Mg2SnGeAsP3 (P1)

This crystal was modelled from Mg2SnGeP4 (I-4) by replacing 25% of the P by As in an ordered pattern.

The geometry is from r2SCAN (our DFT code, 500 eV cutoff). Single-point runs followed with the hybrid HSE06 (VASP) and mBJ (VASP). Values from PBEsol (our DFT code) follow a separate relaxation.

Computing times, on virtual CPUs of a shared AMD EPYC server
Method | k-points | One run
r2SCAN (our DFT code) | 6×6×6 | 2.6 min on 1 CPU
PBEsol (our DFT code) | 6×6×6 | 2 min on 1 CPU
mBJ (VASP) | 6×6×6 | not given
HSE06 (VASP) | 3×3×3 | not given
One run is the wall time to compute the 8-atom cell from scratch, at fixed geometry with those k-points, plus any analysis of its bands, orbitals and charges, which differs between methods.

The formation energy's elemental references include orthorhombic P.

The crystal is triclinic (P1). Its primitive cell in fractional coordinates:
a, b, c = 6.958, 6.977, 6.954 Å; α, β, γ = 129.95°, 130.21°, 73.12°
Mg 0.989 0.0029 0.0007
Mg 0.2483 0.7455 0.4868
As 0.3916 0.8966 0.0267
P 0.1067 0.1379 0.5067
P 0.8668 0.3662 0.9708
P 0.6369 0.6003 0.498
Ge 0.7573 0.2557 0.5101
Sn 0.5033 0.495 0.0001

Mg has 1 As at 2.60 to 2.63 and 3 P at 2.53 to 2.57 Å; Sn has 1 As at 2.60 and 3 P at 2.52 to 2.53 Å; Ge has 1 As at 2.43 and 3 P at 2.34 Å.

Property | Method and value
Band gap (eV) | r2SCAN gives 1.74, HSE06 gives 2.11, PBEsol gives 1.25, mBJ gives 2.12
Formation energy (eV/atom) | r2SCAN gives −0.398, PBEsol gives −0.280
Volume per atom (Å³) | r2SCAN gives 24.14, PBEsol gives 24.00
Mean static permittivity | r2SCAN gives 11.1
Bulk modulus (GPa) | PBEsol gives 61
Harmonic-mean electron mass (m_e) | PBEsol gives 0.130

In r2SCAN the gap is nearly direct; the valence edge is mainly P p and As p; the conduction edge is mainly P p and Ge s.

At 0 K, r2SCAN finds no imaginary vibration at the zone centre.